Relaxed structures: CrTe

In CrTe, every Cr atom was replaced by Ca, Mn or Ni. Each began in the structure of CrTe, and the atoms and the lattice relaxed within its symmetry.

NiTe (P63/mmc), held on the lattice of CrTe, spin-polarized, relaxed in PBEsol:
{"group": "P6_3/mmc", "cell": {"a": 4.036, "c": 5.92}, "sites": [["Ni", "2a", 0, 0, 0], ["Te", "2d", "1/3", "2/3", 0.75]]}
